Relaxed structures: WNb3Se7Te

Biaxial strain was applied to WNb3Se7Te in the (0001) plane. Positive strain is tensile. Indices refer to the conventional cell of the ordered crystal (P3m1). The atoms and the rest of the lattice relaxed, so that the only stress is the imposed one.

WNb3Se7Te (P3m1), relaxed in r2SCAN+D3(BJ) (VASP):
{"group": "P3m1", "cell": {"a": 3.441, "c": 26.133}, "sites": [["Nb", "1a", 0, 0, 0.8772], ["Nb", "1c", "2/3", "1/3", 0.1237], ["Nb", "1c", "2/3", "1/3", 0.6337], ["Se", "1a", 0, 0, 0.06], ["Se", "1a", 0, 0, 0.1875], ["Se", "1a", 0, 0, 0.6959], ["Se", "1c", "2/3", "1/3", 0.3076], ["Se", "1c", "2/3", "1/3", 0.4314], ["Se", "1c", "2/3", "1/3", 0.8134], ["Se", "1c", "2/3", "1/3", 0.9409], ["Te", "1a", 0, 0, 0.5592], ["W", "1a", 0, 0, 0.3695]]}

WNb3Se7Te (P3m1), -1.5% biaxial strain in the (0001) plane, relaxed in r2SCAN+D3(BJ) (VASP):
{"group": "P3m1", "cell": {"a": 3.389, "c": 26.274}, "sites": [["Nb", "1a", 0, 0, 0.8774], ["Nb", "1c", "2/3", "1/3", 0.1237], ["Nb", "1c", "2/3", "1/3", 0.6337], ["Se", "1a", 0, 0, 0.0596], ["Se", "1a", 0, 0, 0.1878], ["Se", "1a", 0, 0, 0.6965], ["Se", "1c", "2/3", "1/3", 0.3071], ["Se", "1c", "2/3", "1/3", 0.4315], ["Se", "1c", "2/3", "1/3", 0.8132], ["Se", "1c", "2/3", "1/3", 0.9414], ["Te", "1a", 0, 0, 0.5588], ["W", "1a", 0, 0, 0.3693]]}

WNb3Se7Te (P3m1), -1.5% biaxial strain in the (0001) plane, relaxed in PBE+D3(BJ) (VASP):
{"group": "P3m1", "cell": {"a": 3.353, "c": 25.752}, "sites": [["Nb", "1a", 0, 0, 0.8778], ["Nb", "1c", "2/3", "1/3", 0.1239], ["Nb", "1c", "2/3", "1/3", 0.6335], ["Se", "1a", 0, 0, 0.0575], ["Se", "1a", 0, 0, 0.1901], ["Se", "1a", 0, 0, 0.6988], ["Se", "1c", "2/3", "1/3", 0.3047], ["Se", "1c", "2/3", "1/3", 0.4336], ["Se", "1c", "2/3", "1/3", 0.8114], ["Se", "1c", "2/3", "1/3", 0.944], ["Te", "1a", 0, 0, 0.5557], ["W", "1a", 0, 0, 0.3691]]}

WNb3Se7Te (P3m1), -0.75% biaxial strain in the (0001) plane, relaxed in r2SCAN+D3(BJ) (VASP):
{"group": "P3m1", "cell": {"a": 3.415, "c": 26.204}, "sites": [["Nb", "1a", 0, 0, 0.8773], ["Nb", "1c", "2/3", "1/3", 0.1237], ["Nb", "1c", "2/3", "1/3", 0.6337], ["Se", "1a", 0, 0, 0.0597], ["Se", "1a", 0, 0, 0.1876], ["Se", "1a", 0, 0, 0.6961], ["Se", "1c", "2/3", "1/3", 0.3074], ["Se", "1c", "2/3", "1/3", 0.4315], ["Se", "1c", "2/3", "1/3", 0.8133], ["Se", "1c", "2/3", "1/3", 0.9411], ["Te", "1a", 0, 0, 0.559], ["W", "1a", 0, 0, 0.3694]]}

WNb3Se7Te (P3m1), -0.75% biaxial strain in the (0001) plane, relaxed in PBE+D3(BJ) (VASP):
{"group": "P3m1", "cell": {"a": 3.378, "c": 25.674}, "sites": [["Nb", "1a", 0, 0, 0.8776], ["Nb", "1c", "2/3", "1/3", 0.1237], ["Nb", "1c", "2/3", "1/3", 0.6335], ["Se", "1a", 0, 0, 0.0576], ["Se", "1a", 0, 0, 0.1899], ["Se", "1a", 0, 0, 0.6985], ["Se", "1c", "2/3", "1/3", 0.305], ["Se", "1c", "2/3", "1/3", 0.4336], ["Se", "1c", "2/3", "1/3", 0.8114], ["Se", "1c", "2/3", "1/3", 0.9437], ["Te", "1a", 0, 0, 0.5561], ["W", "1a", 0, 0, 0.3693]]}

WNb3Se7Te (P3m1), +0.75% biaxial strain in the (0001) plane, relaxed in r2SCAN+D3(BJ) (VASP):
{"group": "P3m1", "cell": {"a": 3.467, "c": 26.064}, "sites": [["Nb", "1a", 0, 0, 0.8772], ["Nb", "1c", "2/3", "1/3", 0.1236], ["Nb", "1c", "2/3", "1/3", 0.6338], ["Se", "1a", 0, 0, 0.0601], ["Se", "1a", 0, 0, 0.1873], ["Se", "1a", 0, 0, 0.6957], ["Se", "1c", "2/3", "1/3", 0.3078], ["Se", "1c", "2/3", "1/3", 0.4313], ["Se", "1c", "2/3", "1/3", 0.8135], ["Se", "1c", "2/3", "1/3", 0.9407], ["Te", "1a", 0, 0, 0.5594], ["W", "1a", 0, 0, 0.3696]]}

WNb3Se7Te (P3m1), +0.75% biaxial strain in the (0001) plane, relaxed in PBE+D3(BJ) (VASP):
{"group": "P3m1", "cell": {"a": 3.429, "c": 25.539}, "sites": [["Nb", "1a", 0, 0, 0.8774], ["Nb", "1c", "2/3", "1/3", 0.1237], ["Nb", "1c", "2/3", "1/3", 0.6335], ["Se", "1a", 0, 0, 0.0579], ["Se", "1a", 0, 0, 0.1895], ["Se", "1a", 0, 0, 0.6977], ["Se", "1c", "2/3", "1/3", 0.3058], ["Se", "1c", "2/3", "1/3", 0.4337], ["Se", "1c", "2/3", "1/3", 0.8114], ["Se", "1c", "2/3", "1/3", 0.943], ["Te", "1a", 0, 0, 0.5566], ["W", "1a", 0, 0, 0.3698]]}

WNb3Se7Te (P3m1), +1.5% biaxial strain in the (0001) plane, relaxed in r2SCAN+D3(BJ) (VASP):
{"group": "P3m1", "cell": {"a": 3.492, "c": 26.002}, "sites": [["Nb", "1a", 0, 0, 0.8771], ["Nb", "1c", "2/3", "1/3", 0.1236], ["Nb", "1c", "2/3", "1/3", 0.6338], ["Se", "1a", 0, 0, 0.0603], ["Se", "1a", 0, 0, 0.1872], ["Se", "1a", 0, 0, 0.6954], ["Se", "1c", "2/3", "1/3", 0.3082], ["Se", "1c", "2/3", "1/3", 0.4313], ["Se", "1c", "2/3", "1/3", 0.8135], ["Se", "1c", "2/3", "1/3", 0.9404], ["Te", "1a", 0, 0, 0.5595], ["W", "1a", 0, 0, 0.3698]]}

WNb3Se7Te (P3m1), +1.5% biaxial strain in the (0001) plane, relaxed in PBE+D3(BJ) (VASP):
{"group": "P3m1", "cell": {"a": 3.455, "c": 25.456}, "sites": [["Nb", "1a", 0, 0, 0.8772], ["Nb", "1c", "2/3", "1/3", 0.1237], ["Nb", "1c", "2/3", "1/3", 0.6335], ["Se", "1a", 0, 0, 0.058], ["Se", "1a", 0, 0, 0.1893], ["Se", "1a", 0, 0, 0.6974], ["Se", "1c", "2/3", "1/3", 0.3062], ["Se", "1c", "2/3", "1/3", 0.4338], ["Se", "1c", "2/3", "1/3", 0.8114], ["Se", "1c", "2/3", "1/3", 0.9427], ["Te", "1a", 0, 0, 0.5568], ["W", "1a", 0, 0, 0.37]]}

WNb3Se7Te (P3m1), +1.5% biaxial strain in the (0001) plane, other dimensions held, relaxed in r2SCAN+D3(BJ) (VASP):
{"group": "P3m1", "cell": {"a": 3.492, "c": 26.135}, "sites": [["Nb", "1a", 0, 0, 0.8771], ["Nb", "1c", "2/3", "1/3", 0.1236], ["Nb", "1c", "2/3", "1/3", 0.6336], ["Se", "1a", 0, 0, 0.0605], ["Se", "1a", 0, 0, 0.1869], ["Se", "1a", 0, 0, 0.6949], ["Se", "1c", "2/3", "1/3", 0.3086], ["Se", "1c", "2/3", "1/3", 0.4312], ["Se", "1c", "2/3", "1/3", 0.8138], ["Se", "1c", "2/3", "1/3", 0.9401], ["Te", "1a", 0, 0, 0.5597], ["W", "1a", 0, 0, 0.3699]]}

WNb3Se7Te (P3m1), +1.5% biaxial strain in the (0001) plane, other dimensions held, relaxed in PBE+D3(BJ) (VASP):
{"group": "P3m1", "cell": {"a": 3.455, "c": 25.61}, "sites": [["Nb", "1a", 0, 0, 0.8772], ["Nb", "1c", "2/3", "1/3", 0.1236], ["Nb", "1c", "2/3", "1/3", 0.6336], ["Se", "1a", 0, 0, 0.0583], ["Se", "1a", 0, 0, 0.189], ["Se", "1a", 0, 0, 0.6971], ["Se", "1c", "2/3", "1/3", 0.3065], ["Se", "1c", "2/3", "1/3", 0.4335], ["Se", "1c", "2/3", "1/3", 0.8117], ["Se", "1c", "2/3", "1/3", 0.9423], ["Te", "1a", 0, 0, 0.5572], ["W", "1a", 0, 0, 0.37]]}
